Relaxed structures: MoS2

Biaxial strain was applied to a sheet of MoS2 in its plane. Positive strain is tensile. Only the atoms relaxed in the strained cells.

A sheet of MoS2, relaxed in BLYP (Quantum ESPRESSO):
3
Lattice="3.2599 0 0 -1.63 2.8232 0 0 0 16.1343" pbc="T T F"
S 1.63 0.941 6.5
Mo 0 0 8.067
S 1.63 0.941 9.634

A sheet of MoS2, relaxed in LDA (CP2K):
3
Lattice="3.1296 0 0 -1.5648 2.7103 0 0 0 16.1343" pbc="T T F"
S 1.565 0.903 6.508
Mo 0 0 8.067
S 1.565 0.903 9.625

A sheet of MoS2, -1.2% biaxial strain in its plane, relaxed in r2SCAN (VASP):
3
Lattice="3.1452 0 0 -1.5726 2.7239 0 0 0 16.1343" pbc="T T F"
S 1.573 0.908 6.502
Mo 0 0 8.067
S 1.573 0.908 9.632

A sheet of MoS2, -1.2% biaxial strain in its plane, relaxed in LDA (CP2K):
3
Lattice="3.0922 0 0 -1.5461 2.6779 0 0 0 16.1343" pbc="T T F"
S 1.546 0.893 6.495
Mo 0 0 8.067
S 1.546 0.893 9.639

A sheet of MoS2, +1.2% biaxial strain in its plane, relaxed in r2SCAN (VASP):
3
Lattice="3.2217 0 0 -1.6108 2.79 0 0 0 16.1343" pbc="T T F"
S 1.611 0.93 6.526
Mo 0 0 8.067
S 1.611 0.93 9.608

A sheet of MoS2, +1.2% biaxial strain in its plane, relaxed in LDA (CP2K):
3
Lattice="3.1673 0 0 -1.5837 2.743 0 0 0 16.1343" pbc="T T F"
S 1.584 0.914 6.521
Mo 0 0 8.067
S 1.584 0.914 9.613

A sheet of MoS2, +2.4% biaxial strain in its plane, relaxed in r2SCAN (VASP):
3
Lattice="3.2599 0 0 -1.6299 2.8231 0 0 0 16.1343" pbc="T T F"
S 1.63 0.941 6.538
Mo 0 0 8.067
S 1.63 0.941 9.596

A sheet of MoS2, +2.4% biaxial strain in its plane, relaxed in BLYP (Quantum ESPRESSO):
3
Lattice="3.3378 0 0 -1.6689 2.8906 0 0 0 16.1343" pbc="T T F"
S 1.669 0.964 6.523
Mo 0 0 8.067
S 1.669 0.964 9.611

A sheet of MoS2, +2.4% biaxial strain in its plane, relaxed in LDA (CP2K):
3
Lattice="3.2049 0 0 -1.6024 2.7755 0 0 0 16.1343" pbc="T T F"
S 1.602 0.925 6.534
Mo 0 0 8.067
S 1.602 0.925 9.6
